Relaxed structures: Ga2Al2SbAs3

Biaxial strain was applied to Ga2Al2SbAs3 in the (11-20) plane. Positive strain is tensile. The atoms and the rest of the lattice relaxed, so that the only stress is the imposed one.

Ga2Al2SbAs3 (R3m), +1.5% biaxial strain in the (11-20) plane, relaxed in PBEsol (VASP):
{"group": "Cm", "cell": {"a": 14.399, "b": 8.122, "c": 8.313, "beta": 125.26}, "sites": [["Al", "2a", 0.004, 0.5, 0.0138], ["Al", "2a", 0.0045, 0, 0.9932], ["Al", "4b", 0.2445, 0.2592, 0.4943], ["As", "2a", 0.375, 0, 0.1256], ["As", "2a", 0.3755, 0.5, 0.6251], ["As", "4b", 0.1255, 0.25, 0.6259], ["As", "4b", 0.1259, 0.2501, 0.1257], ["Ga", "2a", 0.0027, 0.5, 0.4955], ["Ga", "2a", 0.0032, 0, 0.5114], ["Ga", "4b", 0.2454, 0.2426, 0.9954], ["Sb", "2a", 0.376, 0, 0.6268], ["Sb", "2a", 0.3767, 0.5, 0.126]]}

Ga2Al2SbAs3 (R3m), +3% biaxial strain in the (11-20) plane, relaxed in PBEsol (VASP):
{"group": "Cm", "cell": {"a": 14.612, "b": 8.06, "c": 8.436, "beta": 125.26}, "sites": [["Al", "2a", 0.0032, 0.5, 0.0131], ["Al", "2a", 0.0036, 0, 0.9924], ["Al", "4b", 0.2439, 0.2588, 0.4935], ["As", "2a", 0.3755, 0, 0.126], ["As", "2a", 0.3758, 0.5, 0.6255], ["As", "4b", 0.1261, 0.25, 0.6265], ["As", "4b", 0.1265, 0.25, 0.1263], ["Ga", "2a", 0.0022, 0.5, 0.4946], ["Ga", "2a", 0.0025, 0, 0.5111], ["Ga", "4b", 0.2447, 0.2428, 0.9948], ["Sb", "2a", 0.3773, 0, 0.6278], ["Sb", "2a", 0.3777, 0.5, 0.1274]]}

Ga2Al2SbAs3 (R3m), +4.5% biaxial strain in the (11-20) plane, relaxed in PBEsol (VASP):
{"group": "Cm", "cell": {"a": 14.825, "b": 8.01, "c": 8.559, "beta": 125.26}, "sites": [["Al", "2a", 0.0027, 0.5, 0.0123], ["Al", "2a", 0.0029, 0, 0.9918], ["Al", "4b", 0.2435, 0.2585, 0.4931], ["As", "2a", 0.3758, 0, 0.1263], ["As", "2a", 0.3761, 0.5, 0.6258], ["As", "4b", 0.1265, 0.25, 0.6268], ["As", "4b", 0.1268, 0.25, 0.1267], ["Ga", "2a", 0.0017, 0.5, 0.4943], ["Ga", "2a", 0.0021, 0, 0.5106], ["Ga", "4b", 0.2443, 0.243, 0.9945], ["Sb", "2a", 0.3782, 0, 0.6285], ["Sb", "2a", 0.3784, 0.5, 0.1282]]}

Ga2Al2SbAs3 (R3m), +4.5% biaxial strain in the (11-20) plane, other dimensions held, relaxed in PBEsol (VASP):
{"group": "Cm", "cell": {"a": 14.825, "b": 8.191, "c": 8.559, "beta": 125.26}, "sites": [["Al", "2a", 0.0033, 0.5, 0.0125], ["Al", "2a", 0.0036, 0, 0.9931], ["Al", "4b", 0.2443, 0.2588, 0.4939], ["As", "2a", 0.3755, 0, 0.1258], ["As", "2a", 0.3757, 0.5, 0.6256], ["As", "4b", 0.1259, 0.2501, 0.6261], ["As", "4b", 0.1261, 0.25, 0.1261], ["Ga", "2a", 0.0023, 0.5, 0.4953], ["Ga", "2a", 0.0027, 0, 0.5108], ["Ga", "4b", 0.245, 0.2428, 0.9952], ["Sb", "2a", 0.3769, 0, 0.6273], ["Sb", "2a", 0.3772, 0.5, 0.127]]}
